Crystal record: Cd2Hg3ZnSe3Te3 (Cm)

Cd2Hg3ZnSe3Te3 was modelled from Cd5ZnSe3Te3 (Cm; itself made from CdTe by substitution) by replacing 60% of the Cd by Hg in an ordered pattern.

We optimised the atoms and lattice with plane-wave r2SCAN in VASP, keeping the symmetry. For comparison we relaxed it with PBEsol (VASP) and the machine-learned potential SevenNet-l3i5.

Computing times, on virtual CPUs of a shared Intel Xeon server
Method | k-points | One run
r2SCAN (VASP) | 6×6×3 | not given
r2SCAN (GPAW) | 6×6×3 | 59 min on 8 CPUs
PBEsol (VASP) | 6×6×3 | not given
r2SCAN+rVV10 (VASP) | 6×6×3 | not given
r2SCAN0 (VASP) | 4×4×2 | not given
SevenNet-l3i5 | n/a | under 1 s on 1 CPU
One run is the wall time to compute the 12-atom cell from scratch, at fixed geometry with those k-points, plus any analysis of its bands, orbitals and charges, which differs between methods.

data_Cd2Hg3ZnSe3Te3
_symmetry_space_group_name_H-M 'Cm'
_symmetry_Int_Tables_number 8
_cell_length_a 16.548
_cell_length_b 4.442
_cell_length_c 10.566
_cell_angle_alpha 90
_cell_angle_beta 105.69
_cell_angle_gamma 90
loop_
_atom_site_label
_atom_site_fract_x
_atom_site_fract_y
_atom_site_fract_z
Zn1 0.7819 0 0.5696
Se1 0.5129 0 0.1501
Se2 0.2384 0 0.094
Se3 0.8401 0 0.8111
Hg1 0.4349 0 0.8884
Hg2 0.0582 0 0.6059
Cd1 0.3888 0 0.2685
Hg3 0.1118 0 0.2151
Cd2 0.7268 0 0.9508
Te1 0.5679 0 0.7716
Te2 0.1919 0 0.4911
Te3 0.8963 0 0.4338

Zn has 1 Se at 2.47 and 3 Te at 2.67 to 2.68 Å.

Property | Method and value
Formation energy (eV/atom) | r2SCAN gives −0.418, PBEsol gives −0.305, SevenNet-l3i5 gives −0.353
Volume per atom (Å³) | r2SCAN gives 31.16, PBEsol gives 30.39, SevenNet-l3i5 gives 32.33
Bulk modulus (GPa) | SevenNet-l3i5 gives 38

It has no band gap in r2SCAN.

At 0 K, SevenNet-l3i5 finds no imaginary vibration in a supercell of 48 atoms.